BaCrNiO4 (Pmmn)

The starting structure is that of BaCr2O4 (Pmmn), with the Cr on one of its sites replaced by Ni.

VASP relaxed the atoms and the lattice in PBE+U, with PBE PAW potentials (O, Cr_pv, Ni_pv, Ba_sv_GW), a 520 eV cutoff, Gaussian smearing of 0.05 eV, U = 3.7 eV on Cr d, U = 6.2 eV on Ni d and 4×2×4 k-points along the computed cell's own vectors. r2SCAN was run once at that geometry, with no U, from the same starting spins. Its potential for Cr has the 3p shell in the core. The spins are collinear and spin–orbit coupling is left out, so no moment has an orbital part. An atom's moment is the part within a sphere round it, so the atoms' moments needn't add up to the cell's. In a test, such moments on V to Ni lay typically 0.2 to 0.4 μB from measured ordered moments. In a test, a search of spin orders like the one below ended with antiparallel spins for three in four known antiferromagnets, and with parallel ones for seven in eight ferromagnets.

Computing times, on virtual CPUs of a shared Intel Xeon server
Method | k-points | Work | Runs | Total CPU time
PBE+U (VASP) | 4×2×4 | 1 cell of 28 atoms, relaxed | 14 | 31 h
r2SCAN (VASP) | 4×2×4 | 1 cell of 28 atoms, fixed geometry | 1 | 2.5 h
A total includes any relaxation, mostly from another method's geometry, and further runs for band edges, spin states, other properties or references, whose cells and meshes can differ.

In a metal, r2SCAN tends to overstate moments. The PBE+U formation energy is against the pure elements, each relaxed by the same method but with no U on Cr or Ni. It includes the fitted corrections of Wang et al. (2021) that the Materials Project uses: −0.687 eV for each O, −1.999 eV for each Cr and −2.541 eV for each Ni. In a test on known compounds, such values lay typically 0.05 eV per atom from measured enthalpies, and over 0.18 in one case of ten. It doesn't show whether the crystal is stable against other compounds.

Net spin moment of the 28-atom cell: PBE+U gives 16.00 μB, r2SCAN gives 16.00 μB
Formation energy: PBE+U gives −2.128 eV/atom
Volume: PBE+U gives 13.79 Å³ per atom

In PBE+U the state given has parallel spins, and no gap or one of under 0.1 eV. Its spins started with sizes of 4 μB on Cr and 1 μB on Ni. The crystal was first relaxed from a start with parallel spins, and two other patterns of signs were then tried at that geometry. The first state is the one given. The nearest other had antiparallel spins that cancel, and lay 41 meV per atom of Cr or Ni above it. An order that wasn't tried may lie lower. The relaxation kept the symmetry of the atoms and their starting spins. Any distortions of under 0.02 Å were then averaged out.

The crystal is orthorhombic (Pmmn). Its 28-atom cell in extended XYZ format, in Å:
28
Lattice="5.9728 0 0 0 12.2443 0 0 0 5.281" pbc="T T T"
O 2.986 2.019 1.722
O 2.986 10.225 1.722
O 0 4.103 3.559
O 0 8.142 3.559
O 2.986 3.941 3.558
O 2.986 8.304 3.558
O 0 2.182 1.723
O 0 10.063 1.723
O 1.524 4.201 0.759
O 4.449 8.043 0.759
O 4.511 1.921 4.522
O 1.462 10.323 4.522
O 1.462 1.921 4.522
O 4.511 10.323 4.522
O 4.449 4.201 0.759
O 1.524 8.043 0.759
Cr 0 3.147 5.246
Cr 0 9.098 5.246
Cr 2.986 2.976 0.035
Cr 2.986 9.269 0.035
Ni 1.493 3.061 2.641
Ni 4.48 9.183 2.641
Ni 4.48 3.061 2.641
Ni 1.493 9.183 2.641
Ba 0 6.122 1.89
Ba 2.986 0 3.391
Ba 0 0 0.43
Ba 2.986 6.122 4.851

Spin moments in μB, in the same order of atoms:
PBE+U: −0.15 −0.15 −0.15 −0.15 −0.18 −0.18 −0.18 −0.18 −0.01 −0.01 −0.01 −0.01 −0.01 −0.01 −0.01 −0.01 2.72 2.72 2.72 2.72 1.59 1.59 1.59 1.59 0.00 0.00 0.00 0.00
r2SCAN: −0.05 −0.05 −0.05 −0.05 −0.08 −0.08 −0.08 −0.08 0.07 0.07 0.07 0.07 0.07 0.07 0.07 0.07 2.63 2.63 2.63 2.63 1.27 1.27 1.27 1.27 0.00 0.00 0.01 0.01